Computed properties of Au2ZnSnSe4 (I-4)

Au2ZnSnSe4 was derived from Cu2ZnSnSe4 (I-4) by replacing Cu by Au.

Structure relaxed by PBE in the program VASP. Relaxed separately: the machine-learned potential MACE-MPA-0.

Computing times, on virtual CPUs of a shared server
Method | k-points | One run
PBE (VASP) | 6×6×6 | 4.7 min on 2 CPUs
MACE-MPA-0 | n/a | under 1 s on 1 CPU
One run is the wall time to compute the 8-atom cell from scratch, at fixed geometry with those k-points, plus any analysis of its bands, orbitals and charges, which differs between methods.

A machine-learned potential finds that this structure, once disturbed, distorts and gains at least 39 meV per atom.

Property | PBE | MACE-MPA-0
Formation energy (eV/atom) | −0.252 | −0.259
Volume per atom (Å³) | 26.92 | 26.87
Highest TO phonon at Γ (cm⁻¹) | n/a | 188

It has no band gap in PBE.

At 0 K, local-orbital PBE in the program CP2K finds a vibration that is very soft or unstable.

The crystal is tetragonal, I-4 (No. 82), with a = 6.035 Å, c = 11.826 Å. Its sites are Au 2d (1/2, 0, 1/4), 2a (0, 0, 0); Zn 2c (0, 1/2, 1/4); Se 8g (0.242, 0.259, 0.3702); Sn 2b (0, 0, 1/2). Zn has 4 Se at 2.51 Å; Sn has 4 Se at 2.63 Å; Au has 4 Se at 2.62 to 2.63 Å.